Relaxed structures: AgTaS3

The amount of P in AgTaS3 was varied, by putting it in place of one S atom (4-fold site) in cells of 30, 20 and 10 atoms. In each cell the atoms and the lattice relaxed.

AgTaS3 (Cmcm), relaxed in PBE (GPAW):
{"group": "Cmcm", "cell": {"a": 3.393, "b": 14.312, "c": 7.78}, "sites": [["Ag", "4a", 0, 0, 0], ["S", "4c", 0, 0.1036, 0.25], ["S", "8f", 0, 0.3257, 0.0703], ["Ta", "4c", 0, 0.2632, 0.75]]}

P substituting for S (4-fold site) in AgTaS3 (Cmcm), 5.56% P, relaxed in PBE (GPAW):
{"group": "Amm2", "cell": {"a": 7.758, "b": 10.145, "c": 14.346}, "sites": [["Ag", "4c", 0.2562, 0, 0.3349], ["Ag", "8f", 0.2512, 0.1706, 0.8336], ["P", "2b", 0.5, 0, 0.2304], ["S", "2a", 0, 0, 0.4381], ["S", "4c", 0.18, 0, 0.6598], ["S", "4c", 0.3193, 0, 0.0048], ["S", "4d", 0, 0.1677, 0.937], ["S", "4e", 0.5, 0.1678, 0.7288], ["S", "8f", 0.1819, 0.1635, 0.1598], ["S", "8f", 0.3186, 0.1658, 0.5077], ["Ta", "2a", 0, 0, 0.0692], ["Ta", "2b", 0.5, 0, 0.5972], ["Ta", "4d", 0, 0.1669, 0.5708], ["Ta", "4e", 0.5, 0.165, 0.0943]]}

P substituting for S (4-fold site) in AgTaS3 (Cmcm), 8.33% P, relaxed in PBE (GPAW):
20
Lattice="-6.7323 -0.0013 0 1.6815 -7.1997 0 3.3661 0.0007 7.7506" pbc="T T T"
Ag -1.677 -7.184 0.042
Ag 1.67 -7.193 0.012
S -3.363 -4.719 0.537
S -0.002 -4.695 0.521
Ta -5.042 -3.437 1.938
Ta -1.69 -3.434 1.938
P -3.368 -1.472 1.938
S 0 -1.512 1.938
S -3.363 -4.719 3.339
S -0.002 -4.695 3.354
Ag -1.677 -7.184 3.833
Ag 1.67 -7.193 3.863
S -1.709 -2.496 4.401
S 1.708 -2.497 4.402
S -1.683 -5.7 5.815
S 1.683 -5.7 5.811
Ta 0 -3.791 5.817
Ta 3.366 -3.79 5.809
S -1.659 -2.497 7.224
S 1.657 -2.496 7.225

P substituting for S (4-fold site) in AgTaS3 (Cmcm), 16.7% P, relaxed in PBE (GPAW):
10
Lattice="-3.3225 0 0 -1.6613 7.292 0 0 0 -7.7355" pbc="T T T"
Ag -3.323 0.015 -7.702
S -1.661 2.527 -7.216
Ta -3.323 3.78 -5.802
P -1.661 5.822 -5.802
S -1.661 2.527 -4.387
Ag -3.323 0.015 -3.901
S -3.323 4.759 -3.354
S -3.323 1.523 -1.934
Ta -1.661 3.44 -1.934
S -3.323 4.759 -0.514
